MnSiO4 (Cmmm)

This crystal was built from MnSnO4 (Cmmm; itself made from MnO2 by substitution) by replacing Sn by Si.

PBE: plane-wave DFT (VASP), gave the structure
mBJ: DFT with a model potential (VASP), at the PBE geometry
PET-OMat-S: machine-learned potential, relaxed for itself

Computing times, on virtual CPUs of a shared server
Method | k-points | One run
PBE (VASP) | 5×5×8 | 70 s on 1 CPU
mBJ (VASP) | 5×5×8 | 3.7 min on 1 CPU
HSE06 (VASP) | 3×3×4 | 7.9 min on 2 CPUs
PET-OMat-S | n/a | under 1 s on 1 CPU
One run is the wall time to compute the 6-atom cell from scratch, at fixed geometry with those k-points, plus any analysis of its bands, orbitals and charges, which differs between methods.

The formation energy's elemental references include antiferromagnetic fcc Mn. Bulk MnSiO4 was computed with parallel spins. At its relaxed geometry under PBE, the lower of two antiparallel starts ends about 55 meV per magnetic atom lower, so the moment, gap and stability given are not the ground state's.

Property | Method and value
Band gap (eV) | PBE gives 0.00, mBJ gives 1.11
Formation energy (eV/atom) | PBE gives −2.128
Spin moment per atom (μB) | PBE gives 0.50, mBJ gives 0.50
Volume per atom (Å³) | PBE gives 8.77, PET-OMat-S gives 8.83
Bulk modulus (GPa) | PBE gives 247, PET-OMat-S gives 237
Harmonic-mean electron mass (m_e) | mBJ gives 0.911
Harmonic-mean hole mass (m_e) | mBJ gives 2.09
Shear modulus (GPa) | PBE gives 144, PET-OMat-S gives 123
Debye temperature from elasticity (K) | PBE gives 894, PET-OMat-S gives 830
Highest TO phonon at Γ (cm⁻¹) | PBE gives 829, PET-OMat-S gives 812

It has no band gap in PBE.

At 0 K, PBE finds no imaginary vibration at the zone centre.

The crystal is orthorhombic (Cmmm). Its primitive cell in POSCAR format:
MnSiO4
1.0
3.0845 -3.0789 0
3.0845 3.0789 0
0 0 2.7708
O Mn Si
4 1 1
Direct
0.6856 0.3144 0
0.2047 0.2047 0.5
0.3144 0.6856 0
0.7953 0.7953 0.5
0 0 0
0.5 0.5 0.5

Mn has 6 O at 1.87 to 1.94 Å; Si has 6 O at 1.80 to 1.82 Å.